Relaxed structures: MgSc2Mn

One point defect at a time was put into MgSc2Mn: Mg vacancy; Sc-on-Mg antisite; C interstitial. The perfect cell has 32 atoms. Its lattice was held, and the atoms relaxed.

A neutral Mg vacancy in MgSc2Mn (P4/mmm), 32-atom cell, spin-polarized, relaxed in PBEsol:
{"group": "I4/mmm", "cell": {"a": 8.918, "c": 15.49}, "sites": [["Mg", "2b", 0, 0, 0.5], ["Mg", "4c", 0, 0.5, 0], ["Mg", "8h", 0.2474, 0.2474, 0], ["Mn", "4d", 0, 0.5, 0.25], ["Mn", "4e", 0, 0, 0.255], ["Mn", "8f", 0.25, 0.25, 0.25], ["Sc", "16n", 0, 0.2474, 0.1554], ["Sc", "16n", 0, 0.2531, 0.3484]]}

A neutral Sc-on-Mg antisite in MgSc2Mn (P4/mmm), 32-atom cell, spin-polarized, relaxed in PBEsol:
{"group": "I4/mmm", "cell": {"a": 8.918, "c": 15.49}, "sites": [["Mg", "2b", 0, 0, 0.5], ["Mg", "4c", 0, 0.5, 0], ["Mg", "8h", 0.2477, 0.2477, 0.5], ["Mn", "4d", 0, 0.5, 0.25], ["Mn", "4e", 0, 0, 0.2451], ["Mn", "8f", 0.25, 0.25, 0.25], ["Sc", "2a", 0, 0, 0], ["Sc", "16n", 0, 0.2479, 0.3452], ["Sc", "16n", 0, 0.2515, 0.1523]]}

A neutral C interstitial in MgSc2Mn (P4/mmm), 32-atom cell, spin-polarized, relaxed in PBEsol:
{"group": "Fmmm", "cell": {"a": 12.613, "b": 12.613, "c": 15.49}, "sites": [["C", "4a", 0, 0, 0], ["Mg", "16k", 0.25, 0.1247, 0.25], ["Mg", "16m", 0, 0.1251, 0.2485], ["Mn", "8h", 0, 0.126, 0.5], ["Mn", "8h", 0, 0.1399, 0], ["Mn", "16o", 0.247, 0.1256, 0.5], ["Sc", "16n", 0.1243, 0, 0.4026], ["Sc", "16n", 0.1294, 0, 0.0978], ["Sc", "32p", 0.1272, 0.2478, 0.4018]]}
